Relaxed structures: YSc2InN4

A uniaxial stress strained YSc2InN4 along [110]. Positive strain is tensile. Indices refer to the conventional cell of the ordered crystal (I4/mmm). On the tetragonal axes of the simpler crystal in which Y and In aren't told apart, [110] is of the type <100>. The atoms and the rest of the lattice relaxed, so that the only stress is the imposed one.

YSc2InN4 (I4/mmm), -1% uniaxial strain along [110], relaxed in r2SCAN (VASP):
{"group": "Fmmm", "cell": {"a": 6.543, "b": 6.617, "c": 9.296}, "sites": [["In", "4b", 0, 0, 0.5], ["N", "8e", 0.25, 0.25, 0], ["N", "8i", 0, 0, 0.2507], ["Sc", "8f", 0.25, 0.25, 0.25], ["Y", "4a", 0, 0, 0]]}

YSc2InN4 (I4/mmm), -1% uniaxial strain along [110], relaxed in PBEsol (Quantum ESPRESSO):
{"group": "Fmmm", "cell": {"a": 6.496, "b": 6.572, "c": 9.233}, "sites": [["In", "4b", 0, 0, 0.5], ["N", "8e", 0.25, 0.25, 0], ["N", "8i", 0, 0, 0.2497], ["Sc", "8f", 0.25, 0.25, 0.25], ["Y", "4a", 0, 0, 0]]}

YSc2InN4 (I4/mmm), +1% uniaxial strain along [110], relaxed in r2SCAN (VASP):
{"group": "Fmmm", "cell": {"a": 6.603, "b": 6.676, "c": 9.236}, "sites": [["In", "4b", 0, 0, 0.5], ["N", "8e", 0.25, 0.25, 0], ["N", "8i", 0, 0, 0.2513], ["Sc", "8f", 0.25, 0.25, 0.25], ["Y", "4a", 0, 0, 0]]}

YSc2InN4 (I4/mmm), +1% uniaxial strain along [110], relaxed in PBEsol (Quantum ESPRESSO):
{"group": "Fmmm", "cell": {"a": 6.553, "b": 6.627, "c": 9.177}, "sites": [["In", "4b", 0, 0, 0.5], ["N", "8e", 0.25, 0.25, 0], ["N", "8i", 0, 0, 0.2503], ["Sc", "8f", 0.25, 0.25, 0.25], ["Y", "4a", 0, 0, 0]]}

YSc2InN4 (I4/mmm), +2% uniaxial strain along [110], relaxed in r2SCAN (VASP):
{"group": "Fmmm", "cell": {"a": 6.597, "b": 6.742, "c": 9.205}, "sites": [["In", "4b", 0, 0, 0.5], ["N", "8e", 0.25, 0.25, 0], ["N", "8i", 0, 0, 0.2516], ["Sc", "8f", 0.25, 0.25, 0.25], ["Y", "4a", 0, 0, 0]]}

YSc2InN4 (I4/mmm), +2% uniaxial strain along [110], relaxed in PBEsol (Quantum ESPRESSO):
{"group": "Fmmm", "cell": {"a": 6.545, "b": 6.693, "c": 9.149}, "sites": [["In", "4b", 0, 0, 0.5], ["N", "8e", 0.25, 0.25, 0], ["N", "8i", 0, 0, 0.2506], ["Sc", "8f", 0.25, 0.25, 0.25], ["Y", "4a", 0, 0, 0]]}

YSc2InN4 (I4/mmm), +2% uniaxial strain along [110], other dimensions held, relaxed in r2SCAN (VASP):
{"group": "Fmmm", "cell": {"a": 6.609, "b": 6.742, "c": 9.267}, "sites": [["In", "4b", 0, 0, 0.5], ["N", "8e", 0.25, 0.25, 0], ["N", "8i", 0, 0, 0.2513], ["Sc", "8f", 0.25, 0.25, 0.25], ["Y", "4a", 0, 0, 0]]}

YSc2InN4 (I4/mmm), +2% uniaxial strain along [110], other dimensions held, relaxed in PBEsol (Quantum ESPRESSO):
{"group": "Fmmm", "cell": {"a": 6.562, "b": 6.693, "c": 9.206}, "sites": [["In", "4b", 0, 0, 0.5], ["N", "8e", 0.25, 0.25, 0], ["N", "8i", 0, 0, 0.2503], ["Sc", "8f", 0.25, 0.25, 0.25], ["Y", "4a", 0, 0, 0]]}
